Relaxed structures: Ti2WSi6

Films of Ti2WSi6 with (001) faces were cut to different thicknesses. Each has the bulk's composition, and bare surfaces. Indices refer to the conventional cell of the ordered crystal (C222). On the hexagonal axes of the simpler crystal in which Ti and W aren't told apart, (001) is of the type {0001}. The in-plane lattice was held at the bulk's, and all atoms relaxed.

The (001) surface of Ti2WSi6 (C222), 6.5 Å film, relaxed in PBEsol (GPAW):
9
Lattice="4.6734 -0.0011 0 -2.3337 4.049 0 0 0 17.3206" pbc="T T F"
Ti 2.337 -0.001 6.483
Si 0.003 1.377 6.479
Si 2.336 2.671 6.479
Si 3.519 0.666 8.66
W 1.17 2.024 8.66
Si -1.179 3.382 8.66
Si 1.191 0.69 10.842
Ti -1.167 2.024 10.838
Si 1.148 3.358 10.842

The (001) surface of Ti2WSi6 (C222), 12.9 Å film, relaxed in PBEsol (GPAW):
18
Lattice="4.6734 -0.0011 0 -2.3337 4.049 0 0 0 23.7918" pbc="T T F"
Ti 2.337 -0.001 6.456
Si 0.016 1.377 6.478
Si 2.324 2.671 6.478
Si 3.505 0.655 8.626
Si -1.166 3.393 8.626
W 1.17 2.024 8.683
Si 1.123 0.626 10.823
Ti -1.167 2.024 10.797
Si 1.217 3.421 10.823
Ti 2.337 -0.001 12.995
Si -0.018 1.285 12.969
Si 2.357 2.762 12.969
W 1.17 2.024 15.108
Si 3.522 0.683 15.166
Si -1.182 3.365 15.166
Si 1.185 0.701 17.314
Ti -1.167 2.024 17.336
Si 1.155 3.347 17.314

The (001) surface of Ti2WSi6 (C222), 19.4 Å film, relaxed in PBEsol (GPAW):
27
Lattice="4.6734 -0.0011 0 -2.3337 4.049 0 0 0 30.2631" pbc="T T F"
Ti 2.337 -0.001 6.447
Si 0.017 1.378 6.472
Si 2.323 2.67 6.472
Si 3.504 0.655 8.617
Si -1.164 3.393 8.617
W 1.17 2.024 8.677
Si 1.12 0.624 10.815
Ti -1.167 2.024 10.788
Si 1.22 3.424 10.815
Ti 2.337 -0.001 12.974
Si -0.011 1.291 12.965
Si 2.35 2.756 12.965
Si 3.514 0.669 15.132
W 1.17 2.024 15.132
Si -1.174 3.379 15.132
Si 1.124 0.635 17.298
Ti -1.167 2.024 17.289
Si 1.215 3.412 17.298
Si -0.018 1.282 19.449
Si 2.358 2.766 19.449
Ti 2.337 -0.001 19.475
Si 3.521 0.685 21.646
W 1.17 2.024 21.586
Si -1.182 3.363 21.646
Si 1.186 0.702 23.791
Ti -1.167 2.024 23.816
Si 1.154 3.346 23.791
